Relaxed structures: In2TeSe

Biaxial strain was applied to a sheet of In2TeSe in its plane. Positive strain is tensile. Only the atoms relaxed in the strained cells.

A sheet of In2TeSe, relaxed in r2SCAN (VASP):
16
Lattice="4.2027 0 0 0 22.4908 0 0 0 16.4369" pbc="T T F"
Te 2.101 12.867 6.271
Te 0 18.483 6.343
Se 2.101 1.721 6.615
Se 0 7.278 6.568
In 0 11.786 7.848
In 0 0.661 7.905
In 2.101 6.255 7.874
In 2.101 17.416 7.942
In 2.101 14.692 8.532
In 0 20.426 8.494
In 2.101 3.566 8.589
In 0 9.097 8.563
Se 0 13.631 9.822
Se 2.101 8.074 9.869
Te 2.101 19.36 10.094
Te 0 2.485 10.166

A sheet of In2TeSe, relaxed in PBEsol (VASP):
16
Lattice="4.1584 0 0 0 22.367 0 0 0 16.4369" pbc="T T F"
Te 2.079 12.807 6.291
Te 0 18.37 6.348
Se 2.079 1.718 6.586
Se 0 7.249 6.558
In 0 0.658 7.895
In 2.079 6.223 7.879
In 0 11.726 7.875
In 2.079 17.321 7.968
In 2.079 14.61 8.542
In 0 20.313 8.469
In 2.079 3.542 8.562
In 0 9.045 8.558
Se 2.079 8.018 9.879
Se 0 13.55 9.85
Te 0 2.461 10.146
Te 2.079 19.265 10.089

A sheet of In2TeSe, relaxed in LDA (CP2K):
16
Lattice="4.12 0 0 0 22.1983 0 0 0 16.4369" pbc="T T F"
Te 2.06 12.714 6.272
Te 0 18.253 6.356
Se 2.06 1.711 6.628
Se 0 7.184 6.571
In 0 11.631 7.843
In 0 0.649 7.924
In 2.06 6.169 7.892
In 2.06 17.188 7.951
In 0 8.984 8.545
In 2.06 14.503 8.513
In 0 20.163 8.486
In 2.06 3.521 8.594
Se 0 13.442 9.809
Se 2.06 7.969 9.866
Te 2.06 19.098 10.081
Te 0 2.438 10.165

A sheet of In2TeSe, -1% biaxial strain in its plane, relaxed in r2SCAN (VASP):
16
Lattice="4.1591 0 0 0 22.2617 0 0 0 16.4369" pbc="T T F"
Te 2.08 12.77 6.282
Te 0 18.276 6.328
Se 0 7.235 6.542
Se 2.08 1.73 6.554
In 0 0.656 7.847
In 2.08 6.194 7.849
In 0 11.673 7.86
In 2.08 17.239 7.961
In 0 20.218 8.476
In 2.08 3.523 8.577
In 0 9.001 8.588
In 2.08 14.539 8.59
Se 2.08 7.961 9.895
Se 0 13.466 9.883
Te 2.08 19.181 10.109
Te 0 2.426 10.155

A sheet of In2TeSe, -1% biaxial strain in its plane, relaxed in PBEsol (VASP):
16
Lattice="4.118 0 0 0 22.1425 0 0 0 16.4369" pbc="T T F"
Te 2.059 12.705 6.293
Te 0 18.176 6.33
Se 2.059 1.722 6.537
Se 0 7.206 6.533
In 0 0.654 7.852
In 2.059 6.163 7.855
In 0 11.614 7.883
In 2.059 17.149 7.978
In 0 20.107 8.459
In 2.059 3.501 8.554
In 0 8.951 8.582
In 2.059 14.46 8.585
Se 2.059 7.908 9.904
Se 0 13.392 9.9
Te 0 2.409 10.144
Te 2.059 19.081 10.107

A sheet of In2TeSe, -1% biaxial strain in its plane, relaxed in LDA (CP2K):
16
Lattice="4.0791 0 0 0 21.9768 0 0 0 16.4369" pbc="T T F"
Te 2.04 12.623 6.29
Te 0 18.046 6.343
Se 0 7.147 6.545
Se 2.04 1.723 6.561
In 0 0.647 7.859
In 2.04 6.111 7.865
In 0 11.521 7.861
In 2.04 17.015 7.975
In 0 19.963 8.462
In 2.04 3.48 8.576
In 0 8.89 8.572
In 2.04 14.355 8.578
Se 2.04 7.854 9.892
Se 0 13.278 9.876
Te 0 2.378 10.147
Te 2.04 18.932 10.094

A sheet of In2TeSe, +1% biaxial strain in its plane, relaxed in r2SCAN (VASP):
16
Lattice="4.2432 0 0 0 22.7115 0 0 0 16.4369" pbc="T T F"
Te 2.122 12.963 6.267
Te 0 18.68 6.358
Se 0 7.324 6.592
Se 2.122 1.712 6.669
In 0 11.898 7.842
In 2.122 6.315 7.895
In 2.122 17.588 7.926
In 0 0.663 7.956
In 0 9.188 8.542
In 2.122 14.84 8.481
In 0 20.627 8.511
In 2.122 3.605 8.595
Se 2.122 8.179 9.845
Se 0 13.791 9.768
Te 2.122 19.535 10.079
Te 0 2.54 10.17

A sheet of In2TeSe, +1% biaxial strain in its plane, relaxed in LDA (CP2K):
16
Lattice="4.1615 0 0 0 22.4207 0 0 0 16.4369" pbc="T T F"
Te 2.081 12.809 6.27
Te 0 18.448 6.373
Se 0 7.231 6.596
Se 2.081 1.701 6.681
In 0 11.742 7.84
In 2.081 6.228 7.911
In 2.081 17.359 7.938
In 0 0.652 7.973
In 0 9.076 8.526
In 2.081 14.653 8.464
In 0 20.366 8.499
In 2.081 3.562 8.597
Se 2.081 8.073 9.841
Se 0 13.603 9.756
Te 2.081 19.277 10.064
Te 0 2.496 10.167

A sheet of In2TeSe, +2% biaxial strain in its plane, relaxed in r2SCAN (VASP):
16
Lattice="4.2852 0 0 0 22.9363 0 0 0 16.4369" pbc="T T F"
Te 2.143 13.068 6.254
Te 0 18.874 6.374
Se 0 7.36 6.621
Se 2.143 1.708 6.73
In 0 12.013 7.823
In 2.143 6.373 7.927
In 2.143 17.763 7.915
In 0 0.667 8.01
In 2.143 14.99 8.427
In 0 9.283 8.51
In 0 20.83 8.522
In 2.143 3.643 8.614
Se 0 13.948 9.707
Se 2.143 8.296 9.816
Te 2.143 19.718 10.063
Te 0 2.588 10.183

A sheet of In2TeSe, +2% biaxial strain in its plane, relaxed in LDA (CP2K):
16
Lattice="4.2027 0 0 0 22.6427 0 0 0 16.4369" pbc="T T F"
Te 2.101 12.911 6.258
Te 0 18.639 6.39
Se 0 7.267 6.626
Se 2.101 1.699 6.742
In 0 11.854 7.819
In 2.101 6.286 7.941
In 2.101 17.53 7.928
In 0 0.655 8.024
In 2.101 14.8 8.413
In 0 9.17 8.496
In 0 20.568 8.509
In 2.101 3.602 8.618
Se 0 13.757 9.695
Se 2.101 8.189 9.811
Te 2.101 19.46 10.047
Te 0 2.545 10.179
